Crystal record: AuBiIn (F-43m)

AuBiIn was built from AuAgIn (F-43m; itself made from AuIn2 by substitution) by replacing Ag by Bi.

Method
GPAW relaxed the cell in PBEsol, with GPAW's PBE PAW data sets, plane waves to 550 eV, Gaussian smearing of 0.1 eV. A copy was also relaxed with the machine-learned potential PET-OMAD-S.

Computing times, on virtual CPUs of a shared server
Method | k-points | One run
PBEsol (GPAW) | 10×10×10 | 52 s on 2 CPUs
r2SCAN (GPAW) | 10×10×10 | 2.3 min on 2 CPUs
PET-OMAD-S | n/a | under 1 s on 1 CPU
One run is the wall time to compute the 3-atom cell from scratch, at fixed geometry with those k-points, plus any analysis of its bands, orbitals and charges, which differs between methods.

The plasma energy is the unscreened one, from the bands' slopes on the Fermi surface, which was sampled on a fine grid of its own, and not on the k-mesh. It is not the plasmon's energy, which is shifted by transitions between bands. Among metals that have been measured, Drude fits to optical data mostly come within 10% of such values for simple and noble metals. They are up to about 40% lower for transition metals and their compounds, and lower still for strongly correlated ones. Spin-orbit coupling can matter with Au and Bi: in tests on metals with 5d elements, it lowered the plasma energy by 5% typically and 17% at most. The product ρλ of resistivity and mean free path follows from the Fermi surface alone, which was sampled on a fine grid of its own, and not on the k-mesh. It assumes one mean free path λ for all electrons, and gives neither ρ nor λ by itself. The smaller it is, the less resistivity a thin film's or wire's surfaces add. As a guide to real films it is rough: among metals that have been measured, fits to resistivity against thickness match it for some, and are larger for most, at times tenfold. Spin-orbit coupling can matter with Au and Bi: in tests on W and Pt, it raised ρλ by 10 to 25%.

Structure
The crystal is cubic (F-43m). Its primitive cell in JSON:
{"lattice_angstrom": [[0.0, 3.3895, 3.3895], [3.3895, 0.0, 3.3895], [3.3895, 3.3895, 0.0]], "species": ["Bi", "In", "Au"], "fractional": [[0.25, 0.25, 0.25], [0.75, 0.75, 0.75], [0.0, 0.0, 0.0]]}

Properties
Formation energy (eV/atom): PBEsol gives −0.089, PET-OMAD-S gives −0.101
Volume per atom (Å³): PBEsol gives 25.96, PET-OMAD-S gives 25.95
Drude plasma energy (mean over directions), in eV: PBEsol gives 6.96
Resistivity times mean free path, ρλ (mean over directions), in 10⁻¹⁶ Ω m²: PBEsol gives 9.61

It has no band gap in PBEsol. RPBE in the program Quantum ESPRESSO disagrees on the volume per atom, giving 28.31 Å³.

Stability
At 0 K, local-orbital PBEsol in the program SIESTA finds no imaginary vibration at the zone centre.